Relaxed structures: Mn3C

In Mn3C, a fraction x of the Mn atoms was replaced by Fe. Every composition used one cell of 16 atoms with 12 of these sites, and the atoms and the lattice relaxed.

Mn3C (Pnma), relaxed in PBEsol (VASP):
{"group": "Pnma", "cell": {"a": 4.882, "b": 6.596, "c": 4.394}, "sites": [["C", "4c", 0.1221, 0.75, 0.4352], ["Mn", "4c", 0.031, 0.25, 0.1587], ["Mn", "8d", 0.1864, 0.0652, 0.6559]]}

Fe3C (Pnma), spin-polarized, relaxed in PBEsol (VASP):
{"group": "Pnma", "cell": {"a": 4.95, "b": 6.669, "c": 4.377}, "sites": [["C", "4c", 0.1196, 0.75, 0.4331], ["Fe", "4c", 0.0357, 0.25, 0.1603], ["Fe", "8d", 0.1791, 0.0675, 0.6671]]}
